Monoclinic SnReS4 from first principles

This crystal was modelled from SnMoSe4 (P2/m; itself made from SnS2 by substitution) by replacing Mo by Re, then replacing Se by S.

How was it computed?
VASP relaxed the cell in rev-vdW-DF2, with PBE PAW potentials (S, Sn_d, Re), a 450 eV cutoff, Gaussian smearing of 0.1 eV.

Computing times, on virtual CPUs of a shared server
Method | k-points | One run
rev-vdW-DF2 (VASP) | 7×10×5 | 88 s on 8 CPUs
One run is the wall time to compute the 6-atom cell from scratch, at fixed geometry with those k-points, plus any analysis of its bands, orbitals and charges, which differs between methods.

A machine-learned potential finds that this structure, once disturbed, distorts and gains at least 46 meV per atom. The density of states is a broadened average over interpolated bands, and can be 20% or more from the value at the Fermi level itself. The formation energy's elemental references include the S8 molecule.

Where are the atoms?
data_SnReS4
_symmetry_space_group_name_H-M 'P2/m'
_symmetry_Int_Tables_number 10
_cell_length_a 5.438
_cell_length_b 3.383
_cell_length_c 6.569
_cell_angle_alpha 90
_cell_angle_beta 93.38
_cell_angle_gamma 90
loop_
_atom_site_label
_atom_site_fract_x
_atom_site_fract_y
_atom_site_fract_z
S1 0.2549 0 0.3523
S2 0.7351 0.5 0.2026
Re1 0 0.5 0.5
Sn1 0 0 0

What does the calculation predict?
Property | rev-vdW-DF2
Formation energy (eV/atom) | −0.405
Volume per atom (Å³) | 20.11
Density of states at E_F (states/eV per atom) | 0.63

It has no band gap in rev-vdW-DF2, and the states at the Fermi level are mainly Re d and S p.